Relaxed structures: BaCaF4

Films of BaCaF4 with (11-20) faces were cut to different thicknesses. Each has the bulk's composition, and bare surfaces. Indices refer to the conventional cell of the ordered crystal (R-3m). On the cubic axes of the simpler crystal in which Ca and Ba aren't told apart, (11-20) is of the type {110}. The in-plane lattice was held at the bulk's, and all atoms relaxed.

The (11-20) surface of BaCaF4 (R-3m), 4.2 Å film, relaxed in PBE (GPAW):
12
Lattice="7.1775 0.0007 0 -2.4607 6.8495 0 0 0 15.1042" pbc="T T F"
F 3.466 2.289 6.375
F 1.25 4.561 6.375
Ba -1.23 3.425 6.474
F 5.732 0.762 6.712
F -1.015 6.088 6.712
Ca 3.589 0 7.1
Ca 2.358 3.425 8.004
F 0.215 2.663 8.392
F 4.502 4.187 8.392
Ba 0 0 8.63
F 2.481 1.136 8.73
F 2.236 5.714 8.73

The (11-20) surface of BaCaF4 (R-3m), 6.3 Å film, relaxed in PBE (GPAW):
18
Lattice="7.1775 0.0007 0 -2.4607 6.8495 0 0 0 17.2084" pbc="T T F"
F 5.728 0.783 6.426
F -1.011 6.067 6.426
Ba -1.23 3.425 6.467
F 3.492 2.401 6.691
F 1.225 4.449 6.691
Ca 3.589 0 6.808
Ba 0 0 8.604
F 2.472 0.835 8.604
F 0.069 2.637 8.604
Ca 2.358 3.425 8.604
F 4.648 4.213 8.604
F 2.245 6.016 8.604
Ca 3.589 0 10.401
F 3.492 2.401 10.518
F 1.225 4.449 10.518
Ba -1.23 3.425 10.741
F 5.728 0.783 10.782
F -1.011 6.067 10.782

The (11-20) surface of BaCaF4 (R-3m), 8.4 Å film, relaxed in PBE (GPAW):
24
Lattice="7.1775 0.0007 0 -2.4607 6.8495 0 0 0 19.3126" pbc="T T F"
F 5.699 0.769 6.443
Ba -1.23 3.425 6.444
F -0.982 6.082 6.443
F 3.45 2.349 6.704
F 1.267 4.501 6.704
Ca 3.589 0 6.984
Ba 0 0 8.5
F 0.09 2.621 8.492
Ca 2.358 3.425 8.488
F 4.627 4.229 8.492
F 2.478 0.824 8.794
F 2.239 6.026 8.794
F 3.469 2.601 10.518
F 1.248 4.249 10.518
Ca 3.589 0 10.825
F 5.857 0.805 10.821
Ba -1.23 3.425 10.813
F -1.14 6.046 10.821
Ca 2.358 3.425 12.329
F 2.498 1.076 12.609
F 2.219 5.774 12.609
Ba 0 0 12.868
F 0.248 2.657 12.869
F 4.469 4.193 12.869
